Relaxed structures: DyRuNi

Biaxial strain was applied to DyRuNi in the (100) plane. Positive strain is tensile. Indices refer to the conventional cell of the ordered crystal (Imma). On the cubic axes of the simpler crystal in which Ni and Ru aren't told apart, (100) is of the type {110}. The atoms and the rest of the lattice relaxed, so that the only stress is the imposed one.

DyRuNi (Imma), spin-polarized, relaxed in PBEsol (VASP):
{"group": "Imma", "cell": {"a": 5.01, "b": 5.086, "c": 7.443}, "sites": [["Dy", "4e", 0, 0.25, 0.6211], ["Ni", "4a", 0, 0, 0], ["Ru", "4c", 0.25, 0.25, 0.25]]}

DyRuNi (Imma), -1.2% biaxial strain in the (100) plane, spin-polarized, relaxed in PBEsol (VASP):
{"group": "Imma", "cell": {"a": 5.024, "b": 5.077, "c": 7.355}, "sites": [["Dy", "4e", 0, 0.25, 0.1264], ["Ni", "4d", 0.25, 0.25, 0.75], ["Ru", "4b", 0, 0, 0.5]]}

DyRuNi (Imma), -2.4% biaxial strain in the (100) plane, spin-polarized, relaxed in PBEsol (VASP):
{"group": "Imma", "cell": {"a": 4.963, "b": 5.144, "c": 7.265}, "sites": [["Dy", "4e", 0, 0.25, 0.3739], ["Ni", "4d", 0.25, 0.25, 0.75], ["Ru", "4a", 0, 0, 0]]}

DyRuNi (Imma), -3.6% biaxial strain in the (100) plane, spin-polarized, relaxed in PBEsol (VASP):
{"group": "Imma", "cell": {"a": 4.902, "b": 5.214, "c": 7.176}, "sites": [["Dy", "4e", 0, 0.25, 0.375], ["Ni", "4d", 0.25, 0.25, 0.75], ["Ru", "4a", 0, 0, 0]]}

DyRuNi (Imma), -3.6% biaxial strain in the (100) plane, other dimensions held, spin-polarized, relaxed in PBEsol (VASP):
{"group": "Imma", "cell": {"a": 4.902, "b": 5.008, "c": 7.176}, "sites": [["Dy", "4e", 0, 0.25, 0.1263], ["Ni", "4d", 0.25, 0.25, 0.75], ["Ru", "4b", 0, 0, 0.5]]}
